Relaxed structures: CaCu3Mn4O12

The amount of Fe in CaCu3Mn4O12 was varied, by putting it in place of one Mn atom in cells of 40 and 20 atoms. In each cell the atoms and the lattice relaxed.

Fe substituting for Mn in CaCu3Mn4O12 (Im-3), 12.5% Fe, spin-polarized, relaxed in r2SCAN:
{"group": "R-3", "cell": {"a": 10.227, "c": 12.533}, "sites": [["Ca", "6c", 0, 0, 0.2511], ["Cu", "18f", 0.0003, 0.5011, 0.2506], ["Fe", "3b", 0, 0, 0.5], ["Mn", "3a", 0, 0, 0], ["Mn", "9d", 0, 0.5, 0.5], ["Mn", "9e", 0, 0.5, 0], ["O", "18f", 0.0188, 0.1613, 0.9113], ["O", "18f", 0.02, 0.1655, 0.4095], ["O", "18f", 0.0409, 0.2633, 0.208], ["O", "18f", 0.0417, 0.2606, 0.709]]}

Fe substituting for Mn in CaCu3Mn4O12 (Im-3), 12.5% Fe, spin-polarized, relaxed in r2SCAN+rVV10:
{"group": "R-3", "cell": {"a": 10.2, "c": 12.495}, "sites": [["Ca", "6c", 0, 0, 0.2512], ["Cu", "18f", 0.0003, 0.5009, 0.2506], ["Fe", "3b", 0, 0, 0.5], ["Mn", "3a", 0, 0, 0], ["Mn", "9d", 0, 0.5, 0.5], ["Mn", "9e", 0, 0.5, 0], ["O", "18f", 0.0189, 0.1611, 0.9113], ["O", "18f", 0.0199, 0.1649, 0.4097], ["O", "18f", 0.041, 0.2634, 0.2083], ["O", "18f", 0.0416, 0.2607, 0.7092]]}

Fe substituting for Mn in CaCu3Mn4O12 (Im-3), 25% Fe, spin-polarized, relaxed in r2SCAN:
{"group": "R-3", "cell": {"a": 10.25, "c": 6.281}, "sites": [["Ca", "3a", 0, 0, 0], ["Cu", "9e", 0, 0.5, 0], ["Fe", "3b", 0, 0, 0.5], ["Mn", "9d", 0, 0.5, 0.5], ["O", "18f", 0.0184, 0.8526, 0.6811], ["O", "18f", 0.0427, 0.7806, 0.0856]]}

Fe substituting for Mn in CaCu3Mn4O12 (Im-3), 25% Fe, spin-polarized, relaxed in PBEsol (doubtful):
{"group": "R-3", "cell": {"a": 10.073, "c": 6.157}, "sites": [["Ca", "3a", 0, 0, 0], ["Cu", "9e", 0, 0.5, 0], ["Fe", "3b", 0, 0, 0.5], ["Mn", "9d", 0, 0.5, 0.5], ["O", "18f", 0.0186, 0.8581, 0.6769], ["O", "18f", 0.0412, 0.7794, 0.0828]]}

Fe substituting for Mn in CaCu3Mn4O12 (Im-3), 25% Fe, spin-polarized, relaxed in r2SCAN+rVV10:
{"group": "R-3", "cell": {"a": 10.223, "c": 6.264}, "sites": [["Ca", "3a", 0, 0, 0], ["Cu", "9e", 0, 0.5, 0], ["Fe", "3b", 0, 0, 0.5], ["Mn", "9d", 0, 0.5, 0.5], ["O", "18f", 0.0185, 0.8527, 0.6808], ["O", "18f", 0.0426, 0.7806, 0.0854]]}
